Relaxed structures: GeSi2O6

The amount of N in GeSi2O6 was varied, by putting it in place of one O atom (site 3 of 3) in cells of 54, 36 and 9 atoms. In each cell the atoms and the lattice relaxed.

N substituting for O (site 3 of 3) in GeSi2O6 (C2), 2.78% N, spin-polarized, relaxed in PBE:
54
Lattice="8.8131 0.0302 -0.0595 4.3943 7.5195 5.5327 4.3429 -7.5118 5.5628" pbc="T T T"
O 8.2 -1.608 1.247
O 3.794 0.85 1.29
Si 6.739 -1.171 1.832
Si 2.344 1.322 1.878
O 2.473 -2.194 2.497
O 6.868 0.324 2.472
O 2.507 2.816 2.499
O 6.257 -2.182 3.018
O 10.648 0.337 2.993
O 6.364 2.88 3.003
Si 10.819 -1.151 3.631
Si 6.455 1.388 3.638
Si 10.854 3.864 3.627
Si 6.432 -3.672 3.654
O 4.984 -4.148 4.236
O 9.367 -1.601 4.234
N 4.867 0.982 4.207
O 9.407 3.409 4.233
O 11.923 -6.161 4.847
O 11.926 -1.197 4.834
O 11.957 3.851 4.836
O 7.555 6.346 4.842
O 7.524 -3.681 4.872
O 7.537 1.345 4.866
Ge 4.37 -5.147 5.541
Ge 8.767 -2.629 5.526
Ge 4.363 -0.16 5.539
Ge 8.797 2.383 5.52
Ge 4.394 4.871 5.535
Ge 8.802 7.387 5.502
O 10.05 6.33 6.141
O 5.604 -6.2 6.211
O 10.027 -3.67 6.166
O 5.6 -1.227 6.209
O 10.045 1.331 6.16
O 5.636 3.808 6.177
O 12.588 -4.069 6.76
O 8.152 -1.636 6.836
O 12.568 0.83 6.832
O 8.177 3.378 6.827
Si 11.141 -3.618 7.364
Si 6.693 -1.184 7.421
Si 11.125 1.343 7.391
Si 6.718 3.831 7.407
O 11.277 -2.124 7.991
O 11.317 2.841 7.999
O 6.858 0.31 8.051
O 15.04 2.849 8.53
O 15.034 -2.158 8.561
O 10.604 0.36 8.59
Si 10.791 -1.139 9.2
Si 15.208 1.363 9.175
O 9.353 -1.627 9.804
O 13.763 0.916 9.793

N substituting for O (site 3 of 3) in GeSi2O6 (C2), 4.17% N, spin-polarized, relaxed in PBE:
36
Lattice="-0.0154 4.9991 5.5656 -0.0648 -5.0303 5.5933 8.8186 0.0436 -0.0629" pbc="T T T"
O 3.8 0.873 1.273
Si 6.728 -1.161 1.843
Si 2.345 1.321 1.871
O 2.505 -2.208 2.495
O 6.866 0.339 2.472
O 6.228 -2.155 3.037
O 1.855 0.293 3.041
Si 6.461 1.399 3.645
Si 2.029 -1.194 3.683
N 4.873 0.989 4.207
O 0.577 -1.657 4.274
O 0.592 3.391 4.31
O 7.521 -3.661 4.867
O 3.127 -1.231 4.895
O 7.547 1.351 4.869
O 3.154 3.832 4.872
Ge 4.372 -0.157 5.536
Ge 4.398 4.88 5.526
Ge -0.036 -2.666 5.573
Ge -0.017 2.353 5.588
O 1.192 -3.728 6.238
O 5.615 -1.215 6.212
O 1.23 1.294 6.216
O 5.639 3.818 6.175
O 8.187 -1.581 6.793
O 8.174 3.385 6.838
O 3.755 0.795 6.889
Si 6.736 -1.136 7.396
Si 2.308 1.295 7.449
O 6.881 0.364 8.016
O 2.42 -2.216 8.091
O 6.316 -2.135 8.616
O 1.79 0.298 8.636
Si 6.4 1.349 9.227
Si 1.967 -1.19 9.275
O 4.962 0.867 9.834

N substituting for O (site 3 of 3) in GeSi2O6 (C2), 16.7% N, spin-polarized, relaxed in PBE:
9
Lattice="-0.1026 -5.0694 0.0686 -4.372 2.4444 0.021 0.0698 0.076 -5.6036" pbc="T T T"
O -3.111 -1.267 -4.899
O -0.57 -1.674 -4.213
Si -2.038 -1.221 -3.665
O -1.936 0.289 -3.056
O -2.526 -2.224 -2.473
Si -2.4 -3.708 -1.813
N -3.862 0.947 -1.253
O -1.267 -3.735 -0.634
Ge -4.384 -0.227 0.039
